Relaxed structures: Sc5Sb3S

In Sc5Sb3S, every Sc atom was replaced by Ga, In or Lu. Each began in the structure of Sc5Sb3S, and the atoms and the lattice relaxed within its symmetry.

Sc5Sb3S (P63/mcm), relaxed in PBEsol (VASP):
{"group": "P6_3/mcm", "cell": {"a": 8.388, "c": 6.077}, "sites": [["S", "2b", 0, 0, 0], ["Sb", "6g", 0, 0.3985, 0.75], ["Sc", "4d", "1/3", "2/3", 0], ["Sc", "6g", 0, 0.2487, 0.25]]}

Ga5Sb3S (P63/mcm), unstable to distortion according to a learned potential, relaxed in PBEsol (VASP):
{"group": "P6_3/mcm", "cell": {"a": 8.154, "c": 6.715}, "sites": [["Ga", "4d", "1/3", "2/3", 0], ["Ga", "6g", 0, 0.2391, 0.25], ["S", "2b", 0, 0, 0], ["Sb", "6g", 0, 0.4067, 0.75]]}

In5Sb3S (P63/mcm), unstable to distortion according to a learned potential, relaxed in PBEsol (VASP):
{"group": "P6_3/mcm", "cell": {"a": 8.684, "c": 7.064}, "sites": [["In", "4d", "1/3", "2/3", 0], ["In", "6g", 0, 0.245, 0.25], ["S", "2b", 0, 0, 0], ["Sb", "6g", 0, 0.398, 0.75]]}

Lu5Sb3S (P63/mcm), relaxed in PBEsol (VASP):
{"group": "P6_3/mcm", "cell": {"a": 8.68, "c": 6.27}, "sites": [["Lu", "4d", "1/3", "2/3", 0], ["Lu", "6g", 0, 0.2518, 0.25], ["S", "2b", 0, 0, 0], ["Sb", "6g", 0, 0.396, 0.75]]}

In5Sb3S (P63/mcm), held on the lattice of Sc5Sb3S, relaxed in r2SCAN (VASP):
{"group": "P6_3/mcm", "cell": {"a": 8.471, "c": 6.196}, "sites": [["In", "4d", "1/3", "2/3", 0], ["In", "6g", 0, 0.2558, 0.25], ["S", "2b", 0, 0, 0], ["Sb", "6g", 0, 0.3854, 0.75]]}

In5Sb3S (P63/mcm), held on the lattice of Sc5Sb3S, relaxed in PBEsol (VASP):
{"group": "P6_3/mcm", "cell": {"a": 8.388, "c": 6.077}, "sites": [["In", "4d", "1/3", "2/3", 0], ["In", "6g", 0, 0.258, 0.25], ["S", "2b", 0, 0, 0], ["Sb", "6g", 0, 0.3848, 0.75]]}
